Crystal record: Au2CdGeSe2S2 (P1)

This crystal was derived from Cu2ZnGeSe4 (I-4) by replacing Zn by Cd, then replacing 50% of the Se by S in an ordered pattern, then replacing Cu by Au.

Method
HSE06: hybrid DFT (our DFT code), gave the structure
r2SCAN: meta-GGA DFT (our DFT code), relaxed for itself
MACE-MPA-0: machine-learned potential, relaxed for itself

Computing times, on virtual CPUs of a shared AMD EPYC server
Method | k-points | One run
HSE06 (our DFT code) | 3×3×4 | 77 s on 2 CPUs
r2SCAN (our DFT code) | 5×5×7 | 2.5 min on 2 CPUs
LAK (VASP) | 5×5×7 | not given
HLE17 (VASP) | 5×5×7 | not given
MACE-MPA-0 | n/a | under 1 s on 1 CPU
One run is the wall time to compute the 8-atom cell from scratch, at fixed geometry with those k-points, plus any analysis of its bands, orbitals and charges, which differs between methods. Semilocal runs correct the energies, forces and stresses of HSE06 (our DFT code) for a coarse k-mesh, and a single run's time leaves them out.

An atom moved by 1.3 Å as the cell relaxed, so its bonds may not be those that it was built with. The cell's proportions changed by 30% as it relaxed. The formation energy's elemental references include the S8 molecule. The HSE06 k-mesh is coarse, which can put its gap about 0.05 eV off.

Structure
The crystal is triclinic, P1 (No. 1), with a = 6.364 Å, b = 6.379 Å, c = 6.741 Å, α = 116.3°, β = 117.5°, γ = 91.3°. Its sites are Au (0.051, 0.822, 0.978), (0.511, 0.276, 0.482); Cd (0.550, 0.530, 0.022); Ge (0.282, 0.780, 0.512); S (0.183, 0.615, 0.699), (0.329, 0.452, 0.231); Se (0.650, 0.111, 0.772), (0.943, 0.913, 0.305). Ge has 2 S at 2.23 to 2.26 and 2 Se at 2.38 to 2.39 Å.

Properties
Property | HSE06 | r2SCAN | MACE-MPA-0
Band gap (eV) | 2.37 | 1.69 | n/a
Formation energy (eV/atom) | −0.341 | −0.344 | −0.272
Volume per atom (Å³) | 26.05 | 25.12 | 26.50
Bulk modulus (GPa) | n/a | n/a | 19
Harmonic-mean electron mass (m_e) | n/a | 0.516 | n/a
Harmonic-mean hole mass (m_e) | n/a | 0.60 | n/a

In HSE06 the gap is indirect. HLE17 in the program VASP disagrees on the harmonic-mean hole mass, giving 0.83 m_e.

Stability
At 0 K, HSE06 finds no imaginary vibration at the zone centre.